Relaxed structures: Sn3SiC4

The amount of B in Sn3SiC4 was varied, by putting it in place of one Si atom in cells of 48 and 32 atoms. In each cell the atoms and the lattice relaxed.

B substituting for Si in Sn3SiC4 (Amm2), 16.7% B, relaxed in PBE:
{"group": "C2", "cell": {"a": 15.457, "b": 9.819, "c": 9.784, "beta": 108.48}, "sites": [["B", "2a", 0, 0.7818, 0], ["C", "4c", 0.0696, 0.6858, 0.139], ["C", "4c", 0.0759, 0.1766, 0.6528], ["C", "4c", 0.0801, 0.8901, 0.9202], ["C", "4c", 0.0833, 0.4163, 0.9167], ["C", "4c", 0.0833, 0.3986, 0.4155], ["C", "4c", 0.0834, 0.9168, 0.4166], ["C", "4c", 0.0907, 0.6773, 0.6811], ["C", "4c", 0.0908, 0.1761, 0.1813], ["C", "4c", 0.2436, 0.6763, 0.9859], ["C", "4c", 0.2441, 0.1783, 0.488], ["C", "4c", 0.2494, 0.3988, 0.2491], ["C", "4c", 0.2499, 0.4167, 0.75], ["Si", "2b", 0, 0.2893, 0.5], ["Si", "4c", 0.1657, 0.7896, 0.8355], ["Si", "4c", 0.167, 0.2896, 0.3334], ["Sn", "2a", 0, 0.2908, 0], ["Sn", "2b", 0, 0.7918, 0.5], ["Sn", "4c", 0, 0.5457, 0.7541], ["Sn", "4c", 0.0007, 0.0389, 0.7529], ["Sn", "4c", 0.1637, 0.7911, 0.3273], ["Sn", "4c", 0.1641, 0.5456, 0.082], ["Sn", "4c", 0.1651, 0.0387, 0.0812], ["Sn", "4c", 0.1666, 0.2914, 0.8333], ["Sn", "4c", 0.1666, 0.0425, 0.5829], ["Sn", "4c", 0.1671, 0.5424, 0.5837]]}

B substituting for Si in Sn3SiC4 (Amm2), 25% B, relaxed in PBE:
{"group": "Imm2", "cell": {"a": 6.901, "b": 13.793, "c": 9.808}, "sites": [["B", "2b", 0, 0.5, 0.8671], ["C", "4c", 0.2105, 0.5, 0.7703], ["C", "4c", 0.2284, 0, 0.7597], ["C", "4d", 0, 0.1243, 0.9837], ["C", "4d", 0, 0.1251, 0.4994], ["C", "4d", 0, 0.3752, 0.5006], ["C", "4d", 0, 0.3805, 0.973], ["C", "8e", 0.2288, 0.2488, 0.7598], ["Si", "2a", 0, 0, 0.8733], ["Si", "4d", 0, 0.2515, 0.8729], ["Sn", "2a", 0, 0, 0.373], ["Sn", "2b", 0, 0.5, 0.3744], ["Sn", "4d", 0, 0.2505, 0.3746], ["Sn", "8e", 0.2467, 0.3759, 0.1215], ["Sn", "8e", 0.2469, 0.377, 0.6296]]}
